Relaxed structures: Mg2GeSiN4

In Mg2GeSiN4, every N atom was replaced by P, As or Sb. Each began in the structure of Mg2GeSiN4, and the atoms and the lattice relaxed within its symmetry.

Mg2GeSiP4 (I-4), relaxed in LDA (CP2K):
{"group": "I-4", "cell": {"a": 5.7, "c": 10.301}, "sites": [["Ge", "2b", 0, 0, 0.5], ["Mg", "2a", 0, 0, 0], ["Mg", "2d", 0, 0.5, 0.75], ["P", "8g", 0.2125, 0.2553, 0.3721], ["Si", "2c", 0, 0.5, 0.25]]}

Mg2GeSiSb4 (I-4), relaxed in r2SCAN (our DFT code):
{"group": "I-4", "cell": {"a": 6.409, "c": 12.006}, "sites": [["Ge", "2b", 0, 0, 0.5], ["Mg", "2a", 0, 0, 0], ["Mg", "2d", 0, 0.5, 0.75], ["Sb", "8g", 0.2239, 0.2548, 0.3727], ["Si", "2c", 0, 0.5, 0.25]]}

Mg2GeSiSb4 (I-4), relaxed in PBEsol (our DFT code):
{"group": "I-4", "cell": {"a": 6.399, "c": 11.908}, "sites": [["Ge", "2b", 0, 0, 0.5], ["Mg", "2a", 0, 0, 0], ["Mg", "2d", 0, 0.5, 0.75], ["Sb", "8g", 0.2237, 0.2548, 0.3726], ["Si", "2c", 0, 0.5, 0.25]]}

Mg2GeSiSb4 (I-4), relaxed in r2SCAN+D3(BJ)-ATM (our DFT code):
{"group": "I-4", "cell": {"a": 6.382, "c": 11.94}, "sites": [["Ge", "2b", 0, 0, 0.5], ["Mg", "2a", 0, 0, 0], ["Mg", "2d", 0, 0.5, 0.75], ["Sb", "8g", 0.2243, 0.2547, 0.3727], ["Si", "2c", 0, 0.5, 0.25]]}

Mg2GeSiSb4 (I-4), relaxed in LDA (CP2K):
{"group": "I-4", "cell": {"a": 6.334, "c": 11.887}, "sites": [["Ge", "2b", 0, 0, 0.5], ["Mg", "2a", 0, 0, 0], ["Mg", "2d", 0, 0.5, 0.75], ["Sb", "8g", 0.224, 0.2543, 0.3729], ["Si", "2c", 0, 0.5, 0.25]]}
